Relaxed structures: Fe3Si2

In Fe3Si2, every Fe atom was replaced by Mn or Co. Each began in the structure of Fe3Si2, and the atoms and the lattice relaxed within its symmetry.

Fe3Si2 (R-3m), spin-polarized, relaxed in AM05 (Quantum ESPRESSO):
{"group": "R-3m", "cell": {"a": 4.825, "c": 17.868}, "sites": [["Fe", "18h", 0.0038, 0.5019, 0.1063], ["Si", "6c", 0, 0, 0.1155], ["Si", "6c", 0, 0, 0.3328]]}

Mn3Si2 (R-3m), spin-polarized, relaxed in AM05 (Quantum ESPRESSO):
{"group": "R-3m", "cell": {"a": 4.884, "c": 17.63}, "sites": [["Mn", "18h", 0.0015, 0.5008, 0.1095], ["Si", "6c", 0, 0, 0.1096], ["Si", "6c", 0, 0, 0.3342]]}

Co3Si2 (R-3m), spin-polarized, relaxed in PBEsol (VASP):
{"group": "R-3m", "cell": {"a": 4.823, "c": 17.166}, "sites": [["Co", "18h", 0.0018, 0.5009, 0.1054], ["Si", "6c", 0, 0, 0.1156], ["Si", "6c", 0, 0, 0.3329]]}
